Relaxed structures: TaNbCo2Si2

Biaxial strain was applied to TaNbCo2Si2 in the (001) plane. Positive strain is tensile. The atoms and the rest of the lattice relaxed, so that the only stress is the imposed one.

TaNbCo2Si2 (P-4m2), relaxed in WC (GPAW):
{"group": "P-4m2", "cell": {"a": 3.95, "c": 5.587}, "sites": [["Co", "2g", 0, 0.5, 0.7493], ["Nb", "1c", 0.5, 0.5, 0.5], ["Si", "1b", 0.5, 0.5, 0], ["Si", "1d", 0, 0, 0.5], ["Ta", "1a", 0, 0, 0]]}

TaNbCo2Si2 (P-4m2), relaxed in r2SCAN+rVV10 (VASP):
{"group": "P-4m2", "cell": {"a": 3.955, "c": 5.595}, "sites": [["Co", "2g", 0, 0.5, 0.7506], ["Nb", "1c", 0.5, 0.5, 0.5], ["Si", "1b", 0.5, 0.5, 0], ["Si", "1d", 0, 0, 0.5], ["Ta", "1a", 0, 0, 0]]}

TaNbCo2Si2 (P-4m2), -1.5% biaxial strain in the (001) plane, relaxed in r2SCAN (our DFT code):
{"group": "P-4m2", "cell": {"a": 3.897, "c": 5.658}, "sites": [["Co", "2g", 0, 0.5, 0.7498], ["Nb", "1c", 0.5, 0.5, 0.5], ["Si", "1b", 0.5, 0.5, 0], ["Si", "1d", 0, 0, 0.5], ["Ta", "1a", 0, 0, 0]]}

TaNbCo2Si2 (P-4m2), -1.5% biaxial strain in the (001) plane, relaxed in PBEsol (our DFT code):
{"group": "P-4m2", "cell": {"a": 3.882, "c": 5.641}, "sites": [["Co", "2g", 0, 0.5, 0.7496], ["Nb", "1c", 0.5, 0.5, 0.5], ["Si", "1b", 0.5, 0.5, 0], ["Si", "1d", 0, 0, 0.5], ["Ta", "1a", 0, 0, 0]]}

TaNbCo2Si2 (P-4m2), -1.5% biaxial strain in the (001) plane, relaxed in WC (GPAW):
{"group": "P-4m2", "cell": {"a": 3.891, "c": 5.653}, "sites": [["Co", "2g", 0, 0.5, 0.7492], ["Nb", "1c", 0.5, 0.5, 0.5], ["Si", "1b", 0.5, 0.5, 0], ["Si", "1d", 0, 0, 0.5], ["Ta", "1a", 0, 0, 0]]}

TaNbCo2Si2 (P-4m2), -1.5% biaxial strain in the (001) plane, relaxed in r2SCAN+rVV10 (VASP):
{"group": "P-4m2", "cell": {"a": 3.896, "c": 5.659}, "sites": [["Co", "2g", 0, 0.5, 0.7506], ["Nb", "1c", 0.5, 0.5, 0.5], ["Si", "1b", 0.5, 0.5, 0], ["Si", "1d", 0, 0, 0.5], ["Ta", "1a", 0, 0, 0]]}

TaNbCo2Si2 (P-4m2), -0.75% biaxial strain in the (001) plane, relaxed in r2SCAN (our DFT code):
{"group": "P-4m2", "cell": {"a": 3.927, "c": 5.627}, "sites": [["Co", "2g", 0, 0.5, 0.7498], ["Nb", "1c", 0.5, 0.5, 0.5], ["Si", "1b", 0.5, 0.5, 0], ["Si", "1d", 0, 0, 0.5], ["Ta", "1a", 0, 0, 0]]}

TaNbCo2Si2 (P-4m2), -0.75% biaxial strain in the (001) plane, relaxed in PBEsol (our DFT code):
{"group": "P-4m2", "cell": {"a": 3.912, "c": 5.608}, "sites": [["Co", "2g", 0, 0.5, 0.7496], ["Nb", "1c", 0.5, 0.5, 0.5], ["Si", "1b", 0.5, 0.5, 0], ["Si", "1d", 0, 0, 0.5], ["Ta", "1a", 0, 0, 0]]}

TaNbCo2Si2 (P-4m2), -0.75% biaxial strain in the (001) plane, relaxed in WC (GPAW):
{"group": "P-4m2", "cell": {"a": 3.92, "c": 5.619}, "sites": [["Co", "2g", 0, 0.5, 0.7493], ["Nb", "1c", 0.5, 0.5, 0.5], ["Si", "1b", 0.5, 0.5, 0], ["Si", "1d", 0, 0, 0.5], ["Ta", "1a", 0, 0, 0]]}

TaNbCo2Si2 (P-4m2), -0.75% biaxial strain in the (001) plane, relaxed in r2SCAN+rVV10 (VASP):
{"group": "P-4m2", "cell": {"a": 3.925, "c": 5.626}, "sites": [["Co", "2g", 0, 0.5, 0.7506], ["Nb", "1c", 0.5, 0.5, 0.5], ["Si", "1b", 0.5, 0.5, 0], ["Si", "1d", 0, 0, 0.5], ["Ta", "1a", 0, 0, 0]]}

TaNbCo2Si2 (P-4m2), +0.75% biaxial strain in the (001) plane, relaxed in r2SCAN (our DFT code):
{"group": "P-4m2", "cell": {"a": 3.986, "c": 5.568}, "sites": [["Co", "2g", 0, 0.5, 0.7499], ["Nb", "1c", 0.5, 0.5, 0.5], ["Si", "1b", 0.5, 0.5, 0], ["Si", "1d", 0, 0, 0.5], ["Ta", "1a", 0, 0, 0]]}

TaNbCo2Si2 (P-4m2), +0.75% biaxial strain in the (001) plane, relaxed in PBEsol (our DFT code):
{"group": "P-4m2", "cell": {"a": 3.971, "c": 5.546}, "sites": [["Co", "2g", 0, 0.5, 0.7497], ["Nb", "1c", 0.5, 0.5, 0.5], ["Si", "1b", 0.5, 0.5, 0], ["Si", "1d", 0, 0, 0.5], ["Ta", "1a", 0, 0, 0]]}

TaNbCo2Si2 (P-4m2), +0.75% biaxial strain in the (001) plane, relaxed in WC (GPAW):
{"group": "P-4m2", "cell": {"a": 3.98, "c": 5.557}, "sites": [["Co", "2g", 0, 0.5, 0.7493], ["Nb", "1c", 0.5, 0.5, 0.5], ["Si", "1b", 0.5, 0.5, 0], ["Si", "1d", 0, 0, 0.5], ["Ta", "1a", 0, 0, 0]]}

TaNbCo2Si2 (P-4m2), +0.75% biaxial strain in the (001) plane, relaxed in r2SCAN+rVV10 (VASP):
{"group": "P-4m2", "cell": {"a": 3.985, "c": 5.565}, "sites": [["Co", "2g", 0, 0.5, 0.7506], ["Nb", "1c", 0.5, 0.5, 0.5], ["Si", "1b", 0.5, 0.5, 0], ["Si", "1d", 0, 0, 0.5], ["Ta", "1a", 0, 0, 0]]}

TaNbCo2Si2 (P-4m2), +1.5% biaxial strain in the (001) plane, relaxed in r2SCAN (our DFT code):
{"group": "P-4m2", "cell": {"a": 4.016, "c": 5.54}, "sites": [["Co", "2g", 0, 0.5, 0.7499], ["Nb", "1c", 0.5, 0.5, 0.5], ["Si", "1b", 0.5, 0.5, 0], ["Si", "1d", 0, 0, 0.5], ["Ta", "1a", 0, 0, 0]]}

TaNbCo2Si2 (P-4m2), +1.5% biaxial strain in the (001) plane, relaxed in PBEsol (our DFT code):
{"group": "P-4m2", "cell": {"a": 4.001, "c": 5.517}, "sites": [["Co", "2g", 0, 0.5, 0.7497], ["Nb", "1c", 0.5, 0.5, 0.5], ["Si", "1b", 0.5, 0.5, 0], ["Si", "1d", 0, 0, 0.5], ["Ta", "1a", 0, 0, 0]]}

TaNbCo2Si2 (P-4m2), +1.5% biaxial strain in the (001) plane, relaxed in WC (GPAW):
{"group": "P-4m2", "cell": {"a": 4.009, "c": 5.528}, "sites": [["Co", "2g", 0, 0.5, 0.7494], ["Nb", "1c", 0.5, 0.5, 0.5], ["Si", "1b", 0.5, 0.5, 0], ["Si", "1d", 0, 0, 0.5], ["Ta", "1a", 0, 0, 0]]}

TaNbCo2Si2 (P-4m2), +1.5% biaxial strain in the (001) plane, relaxed in r2SCAN+rVV10 (VASP):
{"group": "P-4m2", "cell": {"a": 4.014, "c": 5.537}, "sites": [["Co", "2g", 0, 0.5, 0.7506], ["Nb", "1c", 0.5, 0.5, 0.5], ["Si", "1b", 0.5, 0.5, 0], ["Si", "1d", 0, 0, 0.5], ["Ta", "1a", 0, 0, 0]]}

TaNbCo2Si2 (P-4m2), +1.5% biaxial strain in the (001) plane, other dimensions held, relaxed in r2SCAN (our DFT code):
{"group": "P-4m2", "cell": {"a": 4.016, "c": 5.596}, "sites": [["Co", "2g", 0, 0.5, 0.75], ["Nb", "1c", 0.5, 0.5, 0.5], ["Si", "1b", 0.5, 0.5, 0], ["Si", "1d", 0, 0, 0.5], ["Ta", "1a", 0, 0, 0]]}

TaNbCo2Si2 (P-4m2), +1.5% biaxial strain in the (001) plane, other dimensions held, relaxed in PBEsol (our DFT code):
{"group": "P-4m2", "cell": {"a": 4.001, "c": 5.576}, "sites": [["Co", "2g", 0, 0.5, 0.7498], ["Nb", "1c", 0.5, 0.5, 0.5], ["Si", "1b", 0.5, 0.5, 0], ["Si", "1d", 0, 0, 0.5], ["Ta", "1a", 0, 0, 0]]}

TaNbCo2Si2 (P-4m2), +1.5% biaxial strain in the (001) plane, other dimensions held, relaxed in WC (GPAW):
{"group": "P-4m2", "cell": {"a": 4.009, "c": 5.587}, "sites": [["Co", "2g", 0, 0.5, 0.7494], ["Nb", "1c", 0.5, 0.5, 0.5], ["Si", "1b", 0.5, 0.5, 0], ["Si", "1d", 0, 0, 0.5], ["Ta", "1a", 0, 0, 0]]}

TaNbCo2Si2 (P-4m2), +1.5% biaxial strain in the (001) plane, other dimensions held, relaxed in r2SCAN+rVV10 (VASP):
{"group": "P-4m2", "cell": {"a": 4.014, "c": 5.595}, "sites": [["Co", "2g", 0, 0.5, 0.7507], ["Nb", "1c", 0.5, 0.5, 0.5], ["Si", "1b", 0.5, 0.5, 0], ["Si", "1d", 0, 0, 0.5], ["Ta", "1a", 0, 0, 0]]}
